Relaxed structures: KHg2

The outermost plane of Hg on both faces of a (110) film of KHg2 was replaced by Zn, Cd or In. The film has 15 atoms in its cell. They relaxed, at the in-plane lattice that an earlier step gave it.

A (110) film of KHg2, about 11 Å thick, relaxed in PBEsol (GPAW):
15
Lattice="6.4966 -0.0003 0 -0.4996 6.4773 0 0 0 23.265" pbc="T T F"
Hg 4.113 3.981 6.662
K 0.985 5.771 7.193
Hg 6.173 2.276 8.054
Hg 4.279 6.186 8.69
K 2.841 2.706 9.58
Hg -0.285 4.381 10.219
Hg 2.237 5.909 10.837
K 6.074 1.077 11.632
Hg 4.19 4.101 12.428
Hg 2.861 1.469 13.046
K 0.95 4.457 13.685
Hg 4.309 6.158 14.575
Hg 0.765 1.269 15.211
K 4.149 2.841 16.072
Hg 2.123 5.823 16.603

A (110) film of KHg2, about 11 Å thick, with Zn for the outermost Hg, relaxed in PBEsol (GPAW):
15
Lattice="6.4966 -0.0003 0 -0.4996 6.4773 0 0 0 22.9755" pbc="T T F"
Zn 4.37 4.091 6.87
K 1.031 5.767 7.055
Hg 6.094 2.254 7.89
Hg 4.226 6.207 8.52
K 2.761 2.656 9.446
Hg 6.155 4.386 10.066
Hg 2.211 5.871 10.7
K 6.045 1.046 11.488
Hg 4.154 4.072 12.276
Hg 2.87 1.412 12.909
K 0.907 4.373 13.529
Hg 4.334 6.106 14.455
Hg 0.749 1.187 15.086
K 4.141 2.887 15.92
Zn 2.214 6.087 16.106

A (110) film of KHg2, about 11 Å thick, with Cd for the outermost Hg, relaxed in PBEsol (GPAW):
15
Lattice="6.4966 -0.0003 0 -0.4996 6.4773 0 0 0 22.9755" pbc="T T F"
Cd 4.225 3.993 6.563
K 1.004 5.805 7.041
Hg 6.149 2.254 7.922
Hg 4.255 6.175 8.509
K 2.813 2.688 9.458
Hg -0.306 4.385 10.069
Hg 2.234 5.9 10.687
K 6.054 1.056 11.488
Hg 4.182 4.096 12.289
Hg 2.866 1.448 12.906
K 0.935 4.428 13.518
Hg 4.301 6.133 14.466
Hg 0.745 1.243 15.053
K 4.181 2.863 15.934
Cd 2.127 5.936 16.412

A (110) film of KHg2, about 11 Å thick, with In for the outermost Hg, relaxed in PBEsol (GPAW):
15
Lattice="6.4966 -0.0003 0 -0.4996 6.4773 0 0 0 22.9755" pbc="T T F"
In 4.304 3.96 6.502
K 1.064 5.886 6.933
Hg 5.981 2.217 8.036
Hg 4.302 6.063 8.408
K 2.752 2.685 9.484
Hg -0.262 4.413 10.064
Hg 2.302 5.923 10.633
K 6.047 1.048 11.488
Hg 4.199 4.166 12.342
Hg 2.891 1.494 12.912
K 0.936 4.366 13.492
Hg 4.185 6.172 14.567
Hg 0.721 1.072 14.94
K 4.257 2.929 16.043
In 2.088 6.012 16.473
